Relaxed structures: InGa3N4

A uniaxial stress strained InGa3N4 along [100]. Positive strain is tensile. Indices refer to the conventional cell of the ordered crystal (P-4m2). The atoms and the rest of the lattice relaxed, so that the only stress is the imposed one.

InGa3N4 (P-4m2), relaxed in LDA (GPAW):
{"group": "P-4m2", "cell": {"a": 3.256, "c": 9.274}, "sites": [["Ga", "1a", 0, 0, 0], ["Ga", "2f", 0.5, 0.5, 0.2377], ["In", "1d", 0, 0, 0.5], ["N", "2g", 0, 0.5, 0.1188], ["N", "2g", 0, 0.5, 0.644]]}

InGa3N4 (P-4m2), +0.75% uniaxial strain along [100], relaxed in r2SCAN (VASP):
{"group": "Pmm2", "cell": {"a": 3.265, "b": 3.287, "c": 9.275}, "sites": [["Ga", "1a", 0, 0, 0.0002], ["Ga", "1d", 0.5, 0.5, 0.2357], ["Ga", "1d", 0.5, 0.5, 0.7647], ["In", "1a", 0, 0, 0.5003], ["N", "1b", 0, 0.5, 0.1174], ["N", "1b", 0, 0.5, 0.6476], ["N", "1c", 0.5, 0, 0.3519], ["N", "1c", 0.5, 0, 0.8821]]}

InGa3N4 (P-4m2), +0.75% uniaxial strain along [100], relaxed in PBEsol (Quantum ESPRESSO):
{"group": "Pmm2", "cell": {"a": 3.258, "b": 3.28, "c": 9.243}, "sites": [["Ga", "1a", 0, 0, 0.0002], ["Ga", "1d", 0.5, 0.5, 0.2362], ["Ga", "1d", 0.5, 0.5, 0.7642], ["In", "1a", 0, 0, 0.5004], ["N", "1b", 0, 0.5, 0.1176], ["N", "1b", 0, 0.5, 0.6469], ["N", "1c", 0.5, 0, 0.3525], ["N", "1c", 0.5, 0, 0.8818]]}

InGa3N4 (P-4m2), +1.5% uniaxial strain along [100], relaxed in r2SCAN (VASP):
{"group": "Pmm2", "cell": {"a": 3.267, "b": 3.312, "c": 9.23}, "sites": [["Ga", "1a", 0, 0, 0.0005], ["Ga", "1d", 0.5, 0.5, 0.2358], ["Ga", "1d", 0.5, 0.5, 0.7651], ["In", "1a", 0, 0, 0.5007], ["N", "1b", 0, 0.5, 0.117], ["N", "1b", 0, 0.5, 0.6475], ["N", "1c", 0.5, 0, 0.3515], ["N", "1c", 0.5, 0, 0.882]]}

InGa3N4 (P-4m2), +1.5% uniaxial strain along [100], relaxed in PBEsol (Quantum ESPRESSO):
{"group": "Pmm2", "cell": {"a": 3.26, "b": 3.305, "c": 9.199}, "sites": [["Ga", "1a", 0, 0, 0.0005], ["Ga", "1d", 0.5, 0.5, 0.2364], ["Ga", "1d", 0.5, 0.5, 0.7646], ["In", "1a", 0, 0, 0.5007], ["N", "1b", 0, 0.5, 0.1173], ["N", "1b", 0, 0.5, 0.6468], ["N", "1c", 0.5, 0, 0.3522], ["N", "1c", 0.5, 0, 0.8816]]}

InGa3N4 (P-4m2), +2.25% uniaxial strain along [100], relaxed in r2SCAN (VASP):
{"group": "Pmm2", "cell": {"a": 3.269, "b": 3.336, "c": 9.183}, "sites": [["Ga", "1a", 0, 0, 0.0007], ["Ga", "1d", 0.5, 0.5, 0.2359], ["Ga", "1d", 0.5, 0.5, 0.7655], ["In", "1a", 0, 0, 0.501], ["N", "1b", 0, 0.5, 0.1167], ["N", "1b", 0, 0.5, 0.6473], ["N", "1c", 0.5, 0, 0.3511], ["N", "1c", 0.5, 0, 0.8818]]}

InGa3N4 (P-4m2), +2.25% uniaxial strain along [100], relaxed in PBEsol (Quantum ESPRESSO):
{"group": "Pmm2", "cell": {"a": 3.262, "b": 3.329, "c": 9.154}, "sites": [["Ga", "1a", 0, 0, 0.0007], ["Ga", "1d", 0.5, 0.5, 0.2365], ["Ga", "1d", 0.5, 0.5, 0.7649], ["In", "1a", 0, 0, 0.5011], ["N", "1b", 0, 0.5, 0.117], ["N", "1b", 0, 0.5, 0.6466], ["N", "1c", 0.5, 0, 0.3518], ["N", "1c", 0.5, 0, 0.8814]]}

InGa3N4 (P-4m2), +2.25% uniaxial strain along [100], relaxed in LDA (GPAW):
{"group": "Pmm2", "cell": {"a": 3.262, "b": 3.329, "c": 9.134}, "sites": [["Ga", "1a", 0, 0, 0.0008], ["Ga", "1d", 0.5, 0.5, 0.2381], ["Ga", "1d", 0.5, 0.5, 0.7634], ["In", "1a", 0, 0, 0.5011], ["N", "1b", 0, 0.5, 0.1177], ["N", "1b", 0, 0.5, 0.6435], ["N", "1c", 0.5, 0, 0.3548], ["N", "1c", 0.5, 0, 0.8805]]}

InGa3N4 (P-4m2), +2.25% uniaxial strain along [100], other dimensions held, relaxed in r2SCAN (VASP):
{"group": "Pmm2", "cell": {"a": 3.263, "b": 3.336, "c": 9.318}, "sites": [["Ga", "1a", 0, 0, 0.0007], ["Ga", "1d", 0.5, 0.5, 0.2362], ["Ga", "1d", 0.5, 0.5, 0.7651], ["In", "1a", 0, 0, 0.5011], ["N", "1b", 0, 0.5, 0.1169], ["N", "1b", 0, 0.5, 0.6469], ["N", "1c", 0.5, 0, 0.3515], ["N", "1c", 0.5, 0, 0.8816]]}

InGa3N4 (P-4m2), +2.25% uniaxial strain along [100], other dimensions held, relaxed in PBEsol (Quantum ESPRESSO):
{"group": "Pmm2", "cell": {"a": 3.256, "b": 3.329, "c": 9.286}, "sites": [["Ga", "1a", 0, 0, 0.0008], ["Ga", "1d", 0.5, 0.5, 0.2367], ["Ga", "1d", 0.5, 0.5, 0.7646], ["In", "1a", 0, 0, 0.5011], ["N", "1b", 0, 0.5, 0.1171], ["N", "1b", 0, 0.5, 0.6462], ["N", "1c", 0.5, 0, 0.3521], ["N", "1c", 0.5, 0, 0.8813]]}
